Crystal record: NaLaMnO4 (P4/nmm)

The starting structure is that of NaNdTiO4 (P4/nmm), with Ti replaced by Mn, and Nd replaced by La.

VASP relaxed the atoms and the lattice in PBE+U, with PBE PAW potentials (O, Na_pv, Mn_pv, La), a 520 eV cutoff, Gaussian smearing of 0.05 eV, U = 3.9 eV on Mn d and 6×6×2 k-points along the computed cell's own vectors. r2SCAN was run once at that geometry, with no U, from the same starting spins. The spins are collinear and spin–orbit coupling is left out, so no moment has an orbital part. An atom's moment is the part within a sphere round it, so the atoms' moments needn't add up to the cell's. In a test, such moments on V to Ni lay typically 0.2 to 0.4 μB from measured ordered moments. In a test, a search of spin orders like the one below ended with antiparallel spins for three in four known antiferromagnets, and with parallel ones for seven in eight ferromagnets.

Computing times, on virtual CPUs of a shared Intel Xeon server
Method | k-points | Work | Runs | Total CPU time
PBE+U (VASP) | 6×6×2 | 1 cell of 14 atoms, relaxed | 7 | 3.4 h
r2SCAN (VASP) | 6×6×2 | 1 cell of 14 atoms, fixed geometry | 1 | 23 min
A total includes any relaxation, mostly from another method's geometry, and further runs for band edges, spin states, other properties or references, whose cells and meshes can differ.

In a metal, r2SCAN tends to overstate moments. The PBE+U formation energy is against the pure elements, each relaxed by the same method but with no U on Mn. It includes the fitted corrections of Wang et al. (2021) that the Materials Project uses: −0.687 eV for each O and −1.668 eV for each Mn. In a test on known compounds, such values lay typically 0.05 eV per atom from measured enthalpies, and over 0.18 in one case of ten. It doesn't show whether the crystal is stable against other compounds.

Net spin moment of the 14-atom cell: PBE+U gives 6.00 μB, r2SCAN gives 6.00 μB
Formation energy: PBE+U gives −2.583 eV/atom
Volume: PBE+U gives 12.98 Å³ per atom

In PBE+U the state given has parallel spins, and no gap or one of under 0.1 eV. Its spins started with sizes of 5 μB on Mn. The crystal was first relaxed from a start with parallel spins, and two other patterns of signs were then tried at that geometry. The first state is the one given. The nearest other had antiparallel spins that cancel, and lay within 1 meV per atom of Mn of it, above or below. So small a difference leaves the true order open. The relaxation kept the symmetry of the atoms and their starting spins. Any distortions of under 0.02 Å were then averaged out.

The crystal is tetragonal, P4/nmm (No. 129, origin choice 1), with a = 3.750 Å, c = 12.927 Å. These and the sites are of the conventional cell, and the computed one has 14 atoms.

Element | Site | Position | Spin moment in PBE+U (μB) | Spin moment in r2SCAN (μB)
O | 2c | 1/2, 0, 0.0750 | −0.02 | −0.01
O | 2c | 1/2, 0, 0.4066 | 0.04 | 0.14
O | 4f | 0, 0, 0.2421 | −0.04 | 0.02
Na | 2c | 0, 1/2, 0.4141 | 0.00 | 0.00
Mn | 2c | 1/2, 0, 0.2714 | 2.97 | 2.73
La | 2c | 0, 1/2, 0.1127 | 0.01 | 0.01